Crystal record: Sc6TiTe2 (P-62m)

This crystal was built from Sc6NiTe2 (P-62m) by replacing Ni by Ti.

We optimised the atoms and lattice with plane-wave PBEsol in VASP, keeping the symmetry. For comparison we relaxed it with the machine-learned potential MACE-MPA-0.

Computing times, on virtual CPUs of a shared server
Method | k-points | One run
PBEsol (VASP) | 5×5×9 | 3.1 min on 2 CPUs
HSE06 (VASP) | 3×3×5 | 12 min on 16 CPUs
MACE-MPA-0 | n/a | under 1 s on 1 CPU
One run is the wall time to compute the 9-atom cell from scratch, at fixed geometry with those k-points, plus any analysis of its bands, orbitals and charges, which differs between methods.

Formation energy (eV/atom): PBEsol gives −0.564, MACE-MPA-0 gives −0.524
Volume per atom (Å³): PBEsol gives 22.39, MACE-MPA-0 gives 23.34
Bulk modulus (GPa): MACE-MPA-0 gives 53

It has no band gap in PBEsol.

At 0 K, MACE-MPA-0 finds no imaginary vibration in a supercell of 18 atoms.

The crystal is hexagonal (P-62m). Its primitive cell in extended XYZ format, in Å:
9
Lattice="3.808 6.5957 0 3.808 -6.5957 0 0 0 -4.0111" pbc="T T T"
Sc 0.917 1.588 -2.006
Sc 5.782 0 -2.006
Sc 0.917 -1.588 -2.006
Sc 2.31 4 0
Sc 2.997 0 0
Sc 2.31 -4 0
Ti 0 0 0
Te 3.808 -2.199 -2.006
Te 3.808 2.199 -2.006